Relaxed structures: Sn2GeSi

One point defect at a time was put into strained Sn2GeSi: Ge vacancy; Si-on-Ge antisite; Sn-on-Ge antisite. The perfect cell has 32 atoms. Its lattice was held, and the atoms relaxed.

Sn2GeSi (P-4m2), under +0.5% of biaxial strain in the (001) plane, relaxed in PBEsol (VASP):
{"group": "P-4m2", "cell": {"a": 4.306, "c": 6.012}, "sites": [["Ge", "1a", 0, 0, 0], ["Si", "1c", 0.5, 0.5, 0.5], ["Sn", "2g", 0, 0.5, 0.2544]]}

A neutral Ge vacancy in Sn2GeSi (P-4m2), under +0.5% of biaxial strain in the (001) plane, 32-atom cell, relaxed in PBEsol (VASP):
{"group": "I-42m", "cell": {"a": 12.179, "c": 12.025}, "sites": [["Ge", "2b", 0, 0, 0.5], ["Ge", "4c", 0, 0.5, 0], ["Ge", "8i", 0.2342, 0.2342, 0.0036], ["Si", "16j", 0.0007, 0.2477, 0.2536], ["Sn", "8i", 0.0989, 0.0989, 0.1279], ["Sn", "8i", 0.1321, 0.1321, 0.622], ["Sn", "16j", 0.1238, 0.3705, 0.8724]]}

A neutral Si-on-Ge antisite in Sn2GeSi (P-4m2), under +0.5% of biaxial strain in the (001) plane, 32-atom cell, relaxed in PBEsol (VASP):
{"group": "I-42m", "cell": {"a": 12.179, "c": 12.025}, "sites": [["Ge", "2b", 0, 0, 0.5], ["Ge", "4c", 0, 0.5, 0], ["Ge", "8i", 0.2495, 0.2495, 0.0001], ["Si", "2a", 0, 0, 0], ["Si", "16j", 0, 0.2496, 0.2496], ["Sn", "8i", 0.1234, 0.1234, 0.1256], ["Sn", "8i", 0.1253, 0.1253, 0.6272], ["Sn", "16j", 0.125, 0.3748, 0.3726]]}

A neutral Sn-on-Ge antisite in Sn2GeSi (P-4m2), under +0.5% of biaxial strain in the (001) plane, 32-atom cell, relaxed in PBEsol (VASP):
{"group": "I-42m", "cell": {"a": 12.179, "c": 12.025}, "sites": [["Ge", "2b", 0, 0, 0.5], ["Ge", "4c", 0, 0.5, 0], ["Ge", "8i", 0.2481, 0.2481, 0.4999], ["Si", "16j", 0.0002, 0.2517, 0.2518], ["Sn", "2a", 0, 0, 0], ["Sn", "8i", 0.124, 0.124, 0.6273], ["Sn", "8i", 0.131, 0.131, 0.1332], ["Sn", "16j", 0.1239, 0.375, 0.8738]]}
